Relaxed structures: NbSi2C3

In NbSi2C3, every Nb atom was replaced by Zr or Mo. Each began in the structure of NbSi2C3, and the atoms and the lattice relaxed within its symmetry.

NbSi2C3 (I-4m2), relaxed in PBEsol (VASP):
{"group": "I-4m2", "cell": {"a": 3.159, "c": 13.925}, "sites": [["C", "2a", 0, 0, 0], ["C", "4e", 0, 0, 0.3463], ["Nb", "2c", 0, 0.5, 0.25], ["Si", "4f", 0, 0.5, 0.5779]]}

NbSi2C3 (I-4m2), relaxed in LDA (Quantum ESPRESSO):
{"group": "I-4m2", "cell": {"a": 3.136, "c": 13.851}, "sites": [["C", "2a", 0, 0, 0], ["C", "4e", 0, 0, 0.3466], ["Nb", "2c", 0, 0.5, 0.25], ["Si", "4f", 0, 0.5, 0.5778]]}

NbSi2C3 (I-4m2), relaxed in MS1 (VASP):
{"group": "I-4m2", "cell": {"a": 3.167, "c": 13.981}, "sites": [["C", "2a", 0, 0, 0], ["C", "4e", 0, 0, 0.3468], ["Nb", "2c", 0, 0.5, 0.25], ["Si", "4f", 0, 0.5, 0.5778]]}

ZrSi2C3 (I-4m2), relaxed in PBEsol (VASP):
{"group": "I-4m2", "cell": {"a": 3.226, "c": 14.029}, "sites": [["C", "2a", 0, 0, 0], ["C", "4e", 0, 0, 0.3507], ["Si", "4f", 0, 0.5, 0.5763], ["Zr", "2c", 0, 0.5, 0.25]]}

MoSi2C3 (I-4m2), relaxed in PBEsol (VASP):
{"group": "I-4m2", "cell": {"a": 3.098, "c": 13.984}, "sites": [["C", "2a", 0, 0, 0], ["C", "4e", 0, 0, 0.3442], ["Mo", "2c", 0, 0.5, 0.25], ["Si", "4f", 0, 0.5, 0.5783]]}

MoSi2C3 (I-4m2), relaxed in LDA (Quantum ESPRESSO):
{"group": "I-4m2", "cell": {"a": 3.075, "c": 13.906}, "sites": [["C", "2a", 0, 0, 0], ["C", "4e", 0, 0, 0.3445], ["Mo", "2c", 0, 0.5, 0.25], ["Si", "4f", 0, 0.5, 0.5782]]}

MoSi2C3 (I-4m2), relaxed in MS1 (VASP):
{"group": "I-4m2", "cell": {"a": 3.105, "c": 14.062}, "sites": [["C", "2a", 0, 0, 0], ["C", "4e", 0, 0, 0.3456], ["Mo", "2c", 0, 0.5, 0.25], ["Si", "4f", 0, 0.5, 0.578]]}
